Relaxed structures: CdZnAsI

In CdZnAsI, one Zn atom in 7 was replaced by Al or Cu. All runs used one cell of 28 atoms, in which the atoms and the lattice relaxed.

CdZnAsI (R3m), relaxed in PBEsol (Quantum ESPRESSO):
{"group": "R3m", "cell": {"a": 4.426, "c": 21.379}, "sites": [["As", "3a", 0, 0, 0.6299], ["Cd", "3a", 0, 0, 0.9726], ["I", "3a", 0, 0, 0.1272], ["Zn", "3a", 0, 0, 0.5203]]}

Al substituting for Zn in CdZnAsI (R3m), 1 in 7, relaxed in PBEsol (Quantum ESPRESSO) (doubtful):
{"group": "R3", "cell": {"a": 11.768, "c": 21.325}, "sites": [["Al", "3a", 0, 0, 0.205], ["As", "3a", 0, 0, 0.0934], ["As", "9b", 0.0474, 0.8095, 0.7492], ["As", "9b", 0.1425, 0.4285, 0.0821], ["Cd", "3a", 0, 0, 0.7397], ["Cd", "9b", 0.0474, 0.8092, 0.4087], ["Cd", "9b", 0.1428, 0.4279, 0.745], ["I", "3a", 0, 0, 0.5857], ["I", "9b", 0.0514, 0.7992, 0.2531], ["I", "9b", 0.1426, 0.4318, 0.5866], ["Zn", "9b", 0.0402, 0.8117, 0.8589], ["Zn", "9b", 0.145, 0.4335, 0.1919]]}

Cu substituting for Zn in CdZnAsI (R3m), 1 in 7, relaxed in PBEsol (Quantum ESPRESSO):
{"group": "R3", "cell": {"a": 11.603, "c": 21.48}, "sites": [["As", "3a", 0, 0, 0.2382], ["As", "9b", 0.0499, 0.8103, 0.8944], ["As", "9b", 0.1428, 0.4278, 0.2271], ["Cd", "3a", 0, 0, 0.8844], ["Cd", "9b", 0.0484, 0.8092, 0.5481], ["Cd", "9b", 0.1468, 0.4347, 0.883], ["Cu", "3a", 0, 0, 0.3456], ["I", "3a", 0, 0, 0.7289], ["I", "9b", 0.0476, 0.8116, 0.3964], ["I", "9b", 0.141, 0.4271, 0.7285], ["Zn", "9b", 0.0492, 0.8038, 0.0037], ["Zn", "9b", 0.144, 0.4242, 0.3365]]}
